Orthorhombic Fe5Pt4Ni from first principles

The starting structure is a calculated one from the Alexandria database (agm006111713).

How was it computed?
Quantum ESPRESSO relaxed the cell in PBEsol, with GBRV 1.5 ultrasoft PBEsol pseudopotentials, cutoffs of 45 Ry for the orbitals and 360 Ry for the density, and Gaussian smearing of 0.1 eV. That geometry also served for r2SCAN (VASP). A copy was also relaxed with the machine-learned potential MACE-MPA-0.

Computing times, on virtual CPUs of a shared Intel Xeon server
Method | k-points | One run
PBEsol (Quantum ESPRESSO) | 13×9×3 | 10 min on 16 CPUs
r2SCAN (VASP) | 13×9×3 | not given
MS1 (VASP) | 13×9×3 | not given
MACE-MPA-0 | n/a | under 1 s on 1 CPU
PBEsol+DMFT (w2dynamics) | 14×10×4 | not given
One run is the wall time to compute the 10-atom cell from scratch, at fixed geometry with those k-points, plus any analysis of its bands, orbitals and charges, which differs between methods. DMFT's k-points and times are for primitive cells, which can have fewer atoms, and one run covers its bands and all the iterations of its loop.

The density of states is a broadened average over interpolated bands, and can be 20% or more from the value at the Fermi level itself. The spins were started parallel, and another order may lie lower.

What does the calculation predict?
Property | PBEsol | MACE-MPA-0 | r2SCAN
Formation energy (eV/atom) | −0.181 | −0.193 | n/a
Spin moment per atom (μB) | 1.63 | n/a | 1.75
Volume per atom (Å³) | 12.93 | 13.60 | n/a
Bulk modulus (GPa) | n/a | 195 | n/a
Density of states at E_F (states/eV per atom) | 0.64 | n/a | 0.58

It has no band gap in PBEsol, and the states at the Fermi level are mainly Fe d. Dynamical mean-field theory (PBEsol+DMFT in w2dynamics; U = 6.6 eV and J = 0.82 eV on Fe d; U = 8.5 eV and J = 0.93 eV on Ni d) describes the paramagnet at 600 K. Such results depend on U and J. The paramagnet is a bad metal, in which d electrons of Fe scatter too strongly to form quasiparticles, so it has no mass enhancement. It has unscreened d moments of up to 2.5 μB.

What is known of its stability?
At 0 K, MACE-MPA-0 finds no imaginary vibration in a supercell of 80 atoms.

Where are the atoms?
The crystal is orthorhombic (Pmmm). Its primitive cell in extended XYZ format, in Å:
10
Lattice="2.6603 0 0 0 3.6745 0 0 0 13.2235" pbc="T T T"
Fe 0 0 0
Fe 0 0 2.7
Fe 0 0 10.524
Fe 0 0 5.407
Fe 0 0 7.817
Ni 1.33 1.837 6.612
Pt 1.33 1.837 1.351
Pt 1.33 1.837 11.872
Pt 1.33 1.837 4.072
Pt 1.33 1.837 9.152